Relaxed structures: In4GaAs4Sb

In In4GaAs4Sb, every Sb atom was replaced by P or Bi. Each began in the structure of In4GaAs4Sb, and the atoms and the lattice relaxed within its symmetry.

In4GaAs4Sb (R3m), relaxed in r2SCAN (VASP):
{"group": "R3m", "cell": {"a": 4.326, "c": 52.914}, "sites": [["As", "3a", 0, 0, 0.1994], ["As", "3a", 0, 0, 0.3992], ["As", "3a", 0, 0, 0.5993], ["As", "3a", 0, 0, 0.9992], ["Ga", "3a", 0, 0, 0.153], ["In", "3a", 0, 0, 0.3491], ["In", "3a", 0, 0, 0.5494], ["In", "3a", 0, 0, 0.7492], ["In", "3a", 0, 0, 0.9493], ["Sb", "3a", 0, 0, 0.8029]]}

In4GaAs4Sb (R3m), relaxed in mBEEF (VASP):
{"group": "R3m", "cell": {"a": 4.328, "c": 53.013}, "sites": [["As", "3a", 0, 0, 0.0007], ["As", "3a", 0, 0, 0.4005], ["As", "3a", 0, 0, 0.6008], ["As", "3a", 0, 0, 0.8007], ["Ga", "3a", 0, 0, 0.8473], ["In", "3a", 0, 0, 0.0507], ["In", "3a", 0, 0, 0.2507], ["In", "3a", 0, 0, 0.4504], ["In", "3a", 0, 0, 0.6508], ["Sb", "3a", 0, 0, 0.1974]]}

In4GaAs4P (R3m), relaxed in r2SCAN (VASP):
{"group": "R3m", "cell": {"a": 4.231, "c": 51.926}, "sites": [["As", "3a", 0, 0, 0.4019], ["As", "3a", 0, 0, 0.5979], ["As", "3a", 0, 0, 0.8038], ["As", "3a", 0, 0, 0.9999], ["Ga", "3a", 0, 0, 0.851], ["In", "3a", 0, 0, 0.0506], ["In", "3a", 0, 0, 0.2465], ["In", "3a", 0, 0, 0.4526], ["In", "3a", 0, 0, 0.6486], ["P", "3a", 0, 0, 0.1972]]}

In4GaAs4P (R3m), relaxed in PBEsol (VASP):
{"group": "R3m", "cell": {"a": 4.218, "c": 51.784}, "sites": [["As", "3a", 0, 0, 0.0001], ["As", "3a", 0, 0, 0.1961], ["As", "3a", 0, 0, 0.4022], ["As", "3a", 0, 0, 0.598], ["Ga", "3a", 0, 0, 0.1487], ["In", "3a", 0, 0, 0.3515], ["In", "3a", 0, 0, 0.5473], ["In", "3a", 0, 0, 0.7536], ["In", "3a", 0, 0, 0.9494], ["P", "3a", 0, 0, 0.8029]]}

In4GaAs4P (R3m), relaxed in mBEEF (VASP):
{"group": "R3m", "cell": {"a": 4.236, "c": 51.911}, "sites": [["As", "3a", 0, 0, 0.4017], ["As", "3a", 0, 0, 0.5977], ["As", "3a", 0, 0, 0.804], ["As", "3a", 0, 0, 0.9995], ["Ga", "3a", 0, 0, 0.8516], ["In", "3a", 0, 0, 0.0504], ["In", "3a", 0, 0, 0.2466], ["In", "3a", 0, 0, 0.4527], ["In", "3a", 0, 0, 0.6483], ["P", "3a", 0, 0, 0.1974]]}

In4GaAs4Bi (R3m), relaxed in PBEsol (VASP):
{"group": "R3m", "cell": {"a": 4.342, "c": 53.087}, "sites": [["As", "3a", 0, 0, 0.2005], ["As", "3a", 0, 0, 0.3983], ["As", "3a", 0, 0, 0.5998], ["As", "3a", 0, 0, 0.999], ["Bi", "3a", 0, 0, 0.8025], ["Ga", "3a", 0, 0, 0.1543], ["In", "3a", 0, 0, 0.3485], ["In", "3a", 0, 0, 0.5501], ["In", "3a", 0, 0, 0.7478], ["In", "3a", 0, 0, 0.9493]]}
